Relaxed structures: Ti3C2Si

In Ti3C2Si, one Si atom in 8 was replaced by Mg or Pb. All runs used one cell of 48 atoms, in which the atoms and the lattice relaxed.

Ti3C2Si (P63/mmc), relaxed in BEEF-vdW (VASP):
{"group": "P6_3/mmc", "cell": {"a": 3.072, "c": 17.709}, "sites": [["C", "4f", "1/3", "2/3", 0.0724], ["Si", "2b", 0, 0, 0.25], ["Ti", "2a", 0, 0, 0], ["Ti", "4f", "1/3", "2/3", 0.6352]]}

Mg substituting for Si in Ti3C2Si (P63/mmc), 1 in 8, relaxed in r2SCAN (VASP):
{"group": "P-6m2", "cell": {"a": 6.148, "c": 17.886}, "sites": [["C", "2h", "1/3", "2/3", 0.1816], ["C", "2i", "2/3", "1/3", 0.3247], ["C", "6n", 0.1666, 0.3331, 0.3245], ["C", "6n", 0.3354, 0.1677, 0.1804], ["Mg", "1a", 0, 0, 0], ["Si", "1b", 0, 0, 0.5], ["Si", "3j", 0.0199, 0.5099, 0], ["Si", "3k", 0.0011, 0.5005, 0.5], ["Ti", "2g", 0, 0, 0.2531], ["Ti", "2h", "1/3", "2/3", 0.3861], ["Ti", "2i", "2/3", "1/3", 0.1158], ["Ti", "6n", 0.1682, 0.3365, 0.1212], ["Ti", "6n", 0.3333, 0.1666, 0.3866], ["Ti", "6n", 0.5012, 0.0024, 0.2532]]}

Mg substituting for Si in Ti3C2Si (P63/mmc), 1 in 8, relaxed in PBEsol (VASP):
{"group": "P-6m2", "cell": {"a": 6.095, "c": 17.767}, "sites": [["C", "2h", "1/3", "2/3", 0.1819], ["C", "2i", "2/3", "1/3", 0.3244], ["C", "6n", 0.1666, 0.3331, 0.3241], ["C", "6n", 0.3351, 0.1676, 0.1806], ["Mg", "1a", 0, 0, 0], ["Si", "1b", 0, 0, 0.5], ["Si", "3j", 0.0171, 0.5086, 0], ["Si", "3k", 0.0012, 0.5006, 0.5], ["Ti", "2g", 0, 0, 0.2529], ["Ti", "2h", "1/3", "2/3", 0.3857], ["Ti", "2i", "2/3", "1/3", 0.1163], ["Ti", "6n", 0.1685, 0.3371, 0.1213], ["Ti", "6n", 0.3332, 0.1666, 0.3861], ["Ti", "6n", 0.5012, 0.0024, 0.2531]]}

Mg substituting for Si in Ti3C2Si (P63/mmc), 1 in 8, relaxed in BEEF-vdW (VASP):
{"group": "P-6m2", "cell": {"a": 6.152, "c": 17.898}, "sites": [["C", "2h", "1/3", "2/3", 0.1818], ["C", "2i", "2/3", "1/3", 0.3246], ["C", "6n", 0.1666, 0.3331, 0.3244], ["C", "6n", 0.3353, 0.1676, 0.1804], ["Mg", "1a", 0, 0, 0], ["Si", "1b", 0, 0, 0.5], ["Si", "3j", 0.0189, 0.5095, 0], ["Si", "3k", 0.0012, 0.5006, 0.5], ["Ti", "2g", 0, 0, 0.253], ["Ti", "2h", "1/3", "2/3", 0.3861], ["Ti", "2i", "2/3", "1/3", 0.1157], ["Ti", "6n", 0.1685, 0.3369, 0.1211], ["Ti", "6n", 0.3333, 0.1666, 0.3866], ["Ti", "6n", 0.5012, 0.0025, 0.2531]]}

Pb substituting for Si in Ti3C2Si (P63/mmc), 1 in 8, relaxed in r2SCAN (VASP):
{"group": "P-6m2", "cell": {"a": 6.169, "c": 17.843}, "sites": [["C", "2h", "1/3", "2/3", 0.1828], ["C", "2i", "2/3", "1/3", 0.3247], ["C", "6n", 0.1665, 0.333, 0.3245], ["C", "6n", 0.3352, 0.1676, 0.18], ["Pb", "1a", 0, 0, 0], ["Si", "1b", 0, 0, 0.5], ["Si", "3j", 0.0241, 0.512, 0], ["Si", "3k", 0.0014, 0.5007, 0.5], ["Ti", "2g", 0, 0, 0.2526], ["Ti", "2h", "1/3", "2/3", 0.3862], ["Ti", "2i", "2/3", "1/3", 0.1156], ["Ti", "6n", 0.1698, 0.3396, 0.1211], ["Ti", "6n", 0.3331, 0.1666, 0.3865], ["Ti", "6n", 0.5009, 0.0019, 0.2531]]}

Pb substituting for Si in Ti3C2Si (P63/mmc), 1 in 8, relaxed in PBEsol (VASP):
{"group": "P-6m2", "cell": {"a": 6.113, "c": 17.736}, "sites": [["C", "2h", "1/3", "2/3", 0.1831], ["C", "2i", "2/3", "1/3", 0.3243], ["C", "6n", 0.1665, 0.3331, 0.3241], ["C", "6n", 0.3351, 0.1675, 0.1805], ["Pb", "1a", 0, 0, 0], ["Si", "1b", 0, 0, 0.5], ["Si", "3j", 0.0188, 0.5094, 0], ["Si", "3k", 0.0013, 0.5006, 0.5], ["Ti", "2g", 0, 0, 0.2526], ["Ti", "2h", "1/3", "2/3", 0.3858], ["Ti", "2i", "2/3", "1/3", 0.1162], ["Ti", "6n", 0.1697, 0.3394, 0.1212], ["Ti", "6n", 0.3332, 0.1666, 0.3861], ["Ti", "6n", 0.5009, 0.0018, 0.253]]}

Pb substituting for Si in Ti3C2Si (P63/mmc), 1 in 8, relaxed in BEEF-vdW (VASP):
{"group": "P-6m2", "cell": {"a": 6.172, "c": 17.875}, "sites": [["C", "2h", "1/3", "2/3", 0.1834], ["C", "2i", "2/3", "1/3", 0.3248], ["C", "6n", 0.1665, 0.333, 0.3246], ["C", "6n", 0.3353, 0.1676, 0.1805], ["Pb", "1a", 0, 0, 0], ["Si", "1b", 0, 0, 0.5], ["Si", "3j", 0.0223, 0.5111, 0], ["Si", "3k", 0.0015, 0.5007, 0.5], ["Ti", "2g", 0, 0, 0.2529], ["Ti", "2h", "1/3", "2/3", 0.3863], ["Ti", "2i", "2/3", "1/3", 0.1157], ["Ti", "6n", 0.1701, 0.3401, 0.1215], ["Ti", "6n", 0.3331, 0.1666, 0.3867], ["Ti", "6n", 0.501, 0.0021, 0.2533]]}
